Crystal record: RuCo6Cu (Pm)

RuCo6Cu was built from RhCo6Cu (Pm; itself made from Co by substitution) by replacing Rh by Ru.

Method
PBEsol: plane-wave DFT (VASP), gave the structure
PET-OMat-S: machine-learned potential, relaxed for itself

Computing times, on virtual CPUs of a shared server
Method | k-points | Work | Runs | Total CPU time
PBEsol (VASP) | 6×15×6 | 4 cells of 8 atoms, relaxed | 29 | 5.7 h
PET-OMat-S | n/a | 4 cells of 8 atoms, relaxed, some with phonons and elastic constants | 302 | 2.5 min
This crystal was computed as one of a series. A total includes any relaxation, mostly from another method's geometry, and further runs for band edges, spin states, other properties or references, whose cells and meshes can differ.

The density of states is a broadened average over interpolated bands, and can be 20% or more from the value at the Fermi level itself. The spins were started parallel, and another order may lie lower.

Structure
The crystal is monoclinic (Pm). Its primitive cell in extended XYZ format, in Å:
8
Lattice="-0.3832 0 -5.8987 0 2.5043 0 5.9005 0 0.0031" pbc="T T T"
Co 5.329 1.252 -4.646
Co 2.952 1.252 -4.209
Co 4.138 0 -0.207
Co 1.392 0 -5.647
Co 2.63 1.252 -1.702
Co 4.444 0 -2.728
Cu 1.056 0 -3.236
Ru 0.128 1.252 -1.207

Properties
Property | PBEsol | PET-OMat-S
Formation energy (eV/atom) | 0.112 | 0.112
Spin moment per atom (μB) | 1.17 | n/a
Volume per atom (Å³) | 10.89 | 11.38
Bulk modulus (GPa) | n/a | 175
Density of states at E_F (states/eV per atom) | 0.99 | n/a

It has no band gap in PBEsol, and the states at the Fermi level are mainly Co d. In Quantum ESPRESSO, PBEsol gives a density of states at E_F of 0.91 states/eV per atom.

Stability
At 0 K, PET-OMat-S finds no imaginary vibration in a supercell of 32 atoms. In PBEsol it is unstable against its elements.